Relaxed structures: In4GaAs2Sb3

Films of In4GaAs2Sb3 with (010) faces were cut to different thicknesses. Each has the bulk's composition, and bare surfaces. Indices refer to the conventional cell of the ordered crystal (Cm). The in-plane lattice was held at the bulk's, and all atoms relaxed.

In4GaAs2Sb3 (Cm), relaxed in r2SCAN:
{"group": "Cm", "cell": {"a": 14.705, "b": 4.451, "c": 10.922, "beta": 119.53}, "sites": [["As", "2a", 0.0125, 0, 0.7577], ["As", "2a", 0.2854, 0.5, 0.9296], ["Ga", "2a", 0.1973, 0, 0.8107], ["In", "2a", 0.1069, 0.5, 0.4083], ["In", "2a", 0.2967, 0.5, 0.1796], ["In", "2a", 0.416, 0, 0.6172], ["In", "2a", 0.4834, 0.5, 0.9814], ["Sb", "2a", 0.093, 0.5, 0.1422], ["Sb", "2a", 0.2102, 0, 0.5757], ["Sb", "2a", 0.3986, 0, 0.3476]]}

In4GaAs2Sb3 (Cm), relaxed in PBEsol:
{"group": "Cm", "cell": {"a": 14.635, "b": 4.434, "c": 10.865, "beta": 119.58}, "sites": [["As", "2a", 0.0122, 0, 0.7577], ["As", "2a", 0.2853, 0.5, 0.9291], ["Ga", "2a", 0.1975, 0, 0.8112], ["In", "2a", 0.107, 0.5, 0.4084], ["In", "2a", 0.2969, 0.5, 0.1794], ["In", "2a", 0.4159, 0, 0.6172], ["In", "2a", 0.4833, 0.5, 0.9816], ["Sb", "2a", 0.0932, 0.5, 0.1422], ["Sb", "2a", 0.2101, 0, 0.5757], ["Sb", "2a", 0.3986, 0, 0.3476]]}

The (010) surface of In4GaAs2Sb3 (Cm), 4.4 Å film, relaxed in r2SCAN:
20
Lattice="13.3125 -0.0061 0 -3.0098 10.4987 0 0 0 15.2168" pbc="T T F"
Sb 10.477 5.686 5.884
Sb -1.196 9.971 5.963
Sb 9.004 1.272 6.186
As 3.135 3.695 6.522
As 4.696 7.831 6.534
In 10.89 3.178 7.103
In -0.959 7.402 7.101
Ga 6.377 9.41 7.33
In 3.476 1.24 7.401
In 4.862 5.402 7.553
In 13.023 0.15 7.664
In 8.627 6.486 7.816
Ga 1.225 4.164 7.887
In 7.202 2.15 8.116
In 2.729 8.431 8.114
As -0.455 2.584 8.683
As 8.287 8.941 8.694
Sb 0.843 6.524 9.031
Sb 5.326 0.44 9.333
Sb 6.965 4.719 9.254

The (010) surface of In4GaAs2Sb3 (Cm), 4.4 Å film, relaxed in PBEsol:
20
Lattice="13.238 0.0002 0 -2.988 10.4465 0 0 0 15.2168" pbc="T T F"
Sb 10.432 5.664 5.907
Sb -1.205 9.917 5.984
Sb 8.981 1.269 6.174
As 3.112 3.673 6.477
As 4.678 7.8 6.487
In 10.837 3.169 7.135
In -0.951 7.369 7.139
Ga 6.348 9.365 7.337
In 3.448 1.239 7.398
In 4.823 5.381 7.524
In 12.936 0.158 7.693
In 8.573 6.462 7.819
Ga 1.223 4.141 7.88
In 7.162 2.146 8.078
In 2.724 8.392 8.081
As -0.447 2.576 8.73
As 8.237 8.896 8.739
Sb 0.868 6.493 9.042
Sb 6.908 4.694 9.233
Sb 5.307 0.44 9.31

The (010) surface of In4GaAs2Sb3 (Cm), 6.7 Å film, relaxed in r2SCAN:
30
Lattice="13.3125 -0.0061 0 -3.0098 10.4987 0 0 0 17.4335" pbc="T T F"
Sb 10.245 5.723 6.113
Sb -1.733 10.081 6.116
Sb 9.021 1.275 6.165
As 4.578 7.949 6.356
As 2.723 3.846 6.456
In -0.993 7.468 6.825
In 3.343 1.328 6.876
In 11.022 3.131 6.907
In 4.808 5.389 6.939
Ga 6.466 9.324 7.043
Sb 5.345 0.489 8.717
In 7.829 1.877 8.717
As -0.42 2.632 8.717
Ga 1.682 4.072 8.717
Sb 6.865 4.584 8.717
In 9.135 6.289 8.717
Sb 0.96 6.67 8.717
In 3.325 8.3 8.717
As 8.206 8.844 8.717
In -2.919 10.486 8.717
Ga 6.466 9.324 10.39
In 11.022 3.131 10.527
In 4.808 5.389 10.494
In 3.343 1.328 10.557
In -0.993 7.468 10.609
As 2.723 3.846 10.978
As 4.578 7.949 11.077
Sb 9.021 1.275 11.269
Sb 10.245 5.723 11.32
Sb -1.733 10.081 11.318

The (010) surface of In4GaAs2Sb3 (Cm), 6.7 Å film, relaxed in PBEsol:
30
Lattice="13.238 0.0002 0 -2.988 10.4465 0 0 0 17.4335" pbc="T T F"
Sb 10.18 5.701 6.122
Sb -1.722 10.028 6.124
Sb 8.959 1.278 6.167
As 4.547 7.922 6.349
As 2.697 3.83 6.449
In 3.321 1.322 6.9
In 10.948 3.123 6.93
In -0.991 7.429 6.857
In 4.773 5.371 6.962
Ga 6.434 9.286 7.061
Sb 5.332 0.492 8.717
In 7.812 1.872 8.717
As -0.411 2.612 8.717
Ga 1.692 4.038 8.717
Sb 6.835 4.567 8.717
In 9.105 6.258 8.717
Sb 0.976 6.63 8.717
In 3.335 8.259 8.717
As 8.183 8.801 8.717
In -2.88 10.427 8.717
Ga 6.434 9.286 10.373
In 3.321 1.322 10.533
In 10.948 3.123 10.504
In 4.773 5.371 10.472
In -0.991 7.429 10.576
As 2.697 3.83 10.984
As 4.547 7.922 11.084
Sb 8.959 1.278 11.266
Sb 10.18 5.701 11.312
Sb -1.722 10.028 11.309

The (010) surface of In4GaAs2Sb3 (Cm), 8.9 Å film, relaxed in r2SCAN:
40
Lattice="13.3125 -0.0061 0 -3.0098 10.4987 0 0 0 19.6503" pbc="T T F"
Sb 9.091 1.281 6.097
Sb 10.258 5.722 6.088
Sb -1.733 10.041 6.058
As 4.58 7.97 6.342
As 2.694 3.827 6.466
In 3.265 1.316 6.965
In -1.032 7.462 6.955
In 10.97 3.166 7.064
In 4.711 5.431 7.051
Ga 6.396 9.375 7.169
In 7.656 1.99 8.444
In 8.972 6.397 8.544
In 3.217 8.325 8.595
In 10.285 10.482 8.561
Sb 5.286 0.5 8.726
Ga 1.598 4.047 8.663
As -0.47 2.628 8.83
Sb 6.756 4.657 8.775
Sb 0.927 6.641 8.797
As 8.094 8.918 8.863
As 2.943 3.671 10.787
As 4.681 7.874 10.82
Sb 9.088 1.388 10.853
Sb 10.437 5.746 10.925
Sb -1.405 9.909 10.876
Ga 6.75 9.293 10.987
In 3.82 1.151 11.106
In 11.378 3.073 11.055
In 5.134 5.236 11.089
In -0.505 7.243 11.206
Ga 1.245 4.128 12.482
In 12.873 0.178 12.6
In 2.809 8.418 12.587
In 7.129 2.21 12.696
In 8.416 6.562 12.685
As 7.846 9.073 13.185
As -0.572 2.724 13.309
Sb 5.107 0.476 13.562
Sb 6.428 4.789 13.592
Sb 0.93 6.534 13.553

The (010) surface of In4GaAs2Sb3 (Cm), 8.9 Å film, relaxed in PBEsol:
40
Lattice="13.238 0.0002 0 -2.988 10.4465 0 0 0 19.6503" pbc="T T F"
Sb 9.043 1.281 6.095
Sb 10.201 5.697 6.102
Sb -1.724 9.987 6.077
As 4.55 7.939 6.333
As 2.676 3.813 6.457
In 3.238 1.313 6.996
In -1.034 7.426 7
In 10.898 3.155 7.097
In 4.681 5.413 7.076
Ga 6.359 9.336 7.188
In 7.625 1.984 8.435
In 8.932 6.374 8.548
In 3.208 8.285 8.591
In 10.236 10.433 8.571
Sb 5.263 0.502 8.737
Ga 1.598 4.022 8.659
As -0.464 2.611 8.847
Sb 6.728 4.637 8.783
Sb 0.932 6.606 8.819
As 8.059 8.878 8.878
Sb 9.045 1.382 10.832
As 2.934 3.655 10.772
As 4.661 7.834 10.803
Sb 10.388 5.725 10.914
Sb -1.385 9.86 10.867
Ga 6.723 9.245 10.991
In 3.807 1.15 11.103
In 11.321 3.062 11.06
In 5.111 5.21 11.079
In -0.488 7.207 11.216
Ga 1.234 4.113 12.462
In 12.794 0.19 12.574
In 2.785 8.378 12.553
In 7.079 2.203 12.65
In 8.363 6.536 12.654
As 7.801 9.037 13.193
As -0.575 2.716 13.317
Sb 5.076 0.473 13.548
Sb 6.389 4.764 13.573
Sb 0.93 6.504 13.556
